Relaxed structures: Sr2NiAuAl4

In Sr2NiAuAl4, a fraction x of the Au atoms was replaced by Ag. Every composition used one cell of 16 atoms with 2 of these sites, and the atoms and the lattice relaxed.

Sr2NiAuAl4 (Pm), relaxed in r2SCAN (VASP):
{"group": "Pm", "cell": {"a": 4.166, "b": 7.31, "c": 6.153, "beta": 109.71}, "sites": [["Al", "2c", 0.2757, 0.1767, 0.5515], ["Al", "2c", 0.6367, 0.2949, 0.2734], ["Au", "1b", 0.1801, 0.5, 0.3603], ["Ni", "1a", 0.7341, 0, 0.4681], ["Sr", "1a", 0, 0, 0.9993], ["Sr", "1b", 0.9067, 0.5, 0.8141]]}

Sr2NiAuAl4 (Pm), relaxed in PBEsol (VASP):
{"group": "Pm", "cell": {"a": 4.138, "b": 7.277, "c": 6.062, "beta": 109.92}, "sites": [["Al", "2c", 0.2802, 0.1786, 0.5604], ["Al", "2c", 0.6321, 0.2936, 0.2644], ["Au", "1b", 0.1796, 0.5, 0.3594], ["Ni", "1a", 0.7347, 0, 0.469], ["Sr", "1a", 0.0012, 0, 0.0023], ["Sr", "1b", 0.9057, 0.5, 0.8113]]}

Sr4Ni2AgAuAl8 (Cm), relaxed in PBEsol (VASP):
{"group": "Cm", "cell": {"a": 8.3, "b": 14.601, "c": 6.058, "beta": 110.01}, "sites": [["Ag", "2a", 0.1606, 0.5, 0.6419], ["Al", "4b", 0.1101, 0.1609, 0.44], ["Al", "4b", 0.1103, 0.3384, 0.4416], ["Al", "4b", 0.4322, 0.1036, 0.7349], ["Al", "4b", 0.4356, 0.3963, 0.7355], ["Au", "2a", 0.1592, 0, 0.6368], ["Ni", "4b", 0.3827, 0.25, 0.5311], ["Sr", "2a", 0.2968, 0.5, 0.1886], ["Sr", "2a", 0.2968, 0, 0.1869], ["Sr", "4b", 0.2496, 0.2506, 0.9982]]}

Sr2NiAgAl4 (Pm), relaxed in r2SCAN (VASP):
{"group": "Pm", "cell": {"a": 4.188, "b": 7.38, "c": 6.146, "beta": 109.9}, "sites": [["Ag", "1b", 0.182, 0.5, 0.3642], ["Al", "2c", 0.2743, 0.1743, 0.5486], ["Al", "2c", 0.6372, 0.2927, 0.2746], ["Ni", "1a", 0.7335, 0, 0.4668], ["Sr", "1a", 0.9988, 0, 0.9974], ["Sr", "1b", 0.9085, 0.5, 0.8168]]}

Sr2NiAgAl4 (Pm), relaxed in PBEsol (VASP):
{"group": "Pm", "cell": {"a": 4.162, "b": 7.33, "c": 6.051, "beta": 110.11}, "sites": [["Ag", "1b", 0.1813, 0.5, 0.3622], ["Al", "2c", 0.2787, 0.1764, 0.5577], ["Al", "2c", 0.633, 0.2918, 0.2656], ["Ni", "1a", 0.7341, 0, 0.4686], ["Sr", "1a", 0.0006, 0, 0.0008], ["Sr", "1b", 0.9064, 0.5, 0.8135]]}
